Computed properties of Eu2Au4GaGe3 (P-4m2)

This crystal was built from Ba2Au4GaGe3 (P-4m2) by replacing Ba by Eu.

How was it computed?
The geometry is from PBEsol (VASP, 520 eV cutoff) under symmetry constraints. Single-point runs followed with MS-B86bl (VASP). Values from the machine-learned potential MACE-MPA-0 follow a separate relaxation.

Computing times, on virtual CPUs of a shared Intel Xeon server
Method | k-points | One run
PBEsol (VASP) | 7×7×3 | 5.7 min on 12 CPUs
MS-B86bl (VASP) | 7×7×3 | 51 min on 4 CPUs
r2SCAN (VASP) | 7×7×3 | 25 min on 16 CPUs
MACE-MPA-0 | n/a | under 1 s on 1 CPU
One run is the wall time to compute the 10-atom cell from scratch, at fixed geometry with those k-points, plus any analysis of its bands, orbitals and charges, which differs between methods.

PBEsol: Without U the 4f levels lie too near the Fermi level. MS-B86bl: Without U the 4f levels lie too near the Fermi level. MS-B86bl is a meta-GGA “made simple”, meant for molecules on metals. The density of states is a broadened average over interpolated bands, and can be 20% or more from the value at the Fermi level itself. The spins were started parallel, and another order may lie lower.

Where are the atoms?
The crystal is tetragonal (P-4m2). Its primitive cell in extended XYZ format, in Å:
10
Lattice="4.3374 0 0 0 4.3374 0 0 0 10.7118" pbc="T T T"
Ga 2.169 2.169 5.356
Ge 0 0 5.356
Ge 0 2.169 9.264
Ge 2.169 0 1.447
Eu 0 2.169 2.623
Eu 2.169 0 8.089
Au 0 0 0
Au 2.169 2.169 0
Au 0 2.169 6.785
Au 2.169 0 3.927

What does the calculation predict?
Property | PBEsol | MACE-MPA-0 | MS-B86bl
Formation energy (eV/atom) | −0.600 | −0.549 | n/a
Spin moment per atom (μB) | 1.36 | n/a | 1.36
Volume per atom (Å³) | 20.15 | 21.61 | n/a
Bulk modulus (GPa) | n/a | 77 | n/a
Density of states at E_F (states/eV per atom) | 1.24 | n/a | 1.08

It has no band gap in PBEsol, and the states at the Fermi level are mainly Eu f.

What is known of its stability?
At 0 K, MACE-MPA-0 finds no imaginary vibration in a supercell of 40 atoms.